Relaxed structures: HfNb3

In HfNb3, every Hf atom was replaced by Sc, Ti or Zr. Each began in the structure of HfNb3, and the atoms and the lattice relaxed within its symmetry.

ScNb3 (P2/m), relaxed in PBEsol (VASP):
{"group": "P2/m", "cell": {"a": 2.844, "b": 4.654, "c": 5.618, "beta": 99.34}, "sites": [["Nb", "1e", 0.5, 0.5, 0], ["Nb", "2m", 0.2848, 0, 0.2381], ["Sc", "1f", 0, 0.5, 0.5]]}

TiNb3 (P2/m), held on the lattice of HfNb3, relaxed in PBEsol (VASP):
{"group": "P2/m", "cell": {"a": 2.922, "b": 4.616, "c": 5.534, "beta": 100.64}, "sites": [["Nb", "1e", 0.5, 0.5, 0], ["Nb", "2m", 0.2759, 0, 0.2493], ["Ti", "1f", 0, 0.5, 0.5]]}
